Crystal record: NiSnSb (R-3m)

The starting structure is a calculated one from the Alexandria database (agm001023075).

Method
The geometry is from r2SCAN (our DFT code, 500 eV cutoff) under symmetry constraints. Values from PBEsol (our DFT code), the machine-learned potential MACE-MPA-0 and the hybrid HISS (our DFT code) follow a separate relaxation.

Computing times, on virtual CPUs of a shared AMD EPYC server
Method | k-points | One run
r2SCAN (our DFT code) | 10×10×10 | 79 s on 1 CPU
r2SCAN (VASP) | 10×10×10 | not given
PBEsol (our DFT code) | 10×10×10 | 48 s on 1 CPU
OFR2 (VASP) | 10×10×10 | not given
r2SCAN (our DFT code, second run) | 10×10×10 | 51 s on 1 CPU
HISS (our DFT code) | 10×10×10 | 48 s on 16 CPUs
HSE06 (our DFT code) | 10×10×10 | 45 s on 16 CPUs
MACE-MPA-0 | n/a | under 1 s on 1 CPU
PBEsol+DMFT (w2dynamics) | 8×8×8 | not given
One run is the wall time to compute the 6-atom cell from scratch, at fixed geometry with those k-points, plus any analysis of its bands, orbitals and charges, which differs between methods. DMFT's k-points and times are for primitive cells, which can have fewer atoms, and one run covers its bands and all the iterations of its loop.

The properties listed below are for a state with no moment on Ni. HISS tends to make a metal's bands too wide and its moments too large, so a GGA is often nearer to measurement. HISS is a doubly range-separated hybrid on PBE, with exact exchange only at middle range. The density of states is a broadened average over interpolated bands, and can be 20% or more from the value at the Fermi level itself.

Structure
The crystal is trigonal (R-3m). Its primitive cell in JSON:
{"lattice_angstrom": [[-2.2615, 3.9171, 0.0], [2.2615, 3.9171, 0.0], [2.2615, -1.3057, -7.0498]], "species": ["Ni", "Ni", "Sn", "Sn", "Sb", "Sb"], "fractional": [[0.5017, 0.2491, 0.2526], [0.4983, 0.7509, 0.7474], [0.2504, 0.3748, 0.8756], [0.7496, 0.6252, 0.1244], [0.7569, 0.1216, 0.6353], [0.2431, 0.8784, 0.3647]]}

Properties
Property | Method and value
Formation energy (eV/atom) | r2SCAN gives −0.052, PBEsol gives −0.149, MACE-MPA-0 gives −0.107
Bulk modulus (GPa) | PBEsol gives 96, MACE-MPA-0 gives 84
Density of states within 0.4 eV of E_F (states/eV per atom) | r2SCAN gives 0.48, PBEsol gives 0.51, HISS gives 0.36
Shear modulus (GPa) | PBEsol gives 17, MACE-MPA-0 gives 16

Stability
At 0 K, PBEsol finds no imaginary vibration at the zone centre.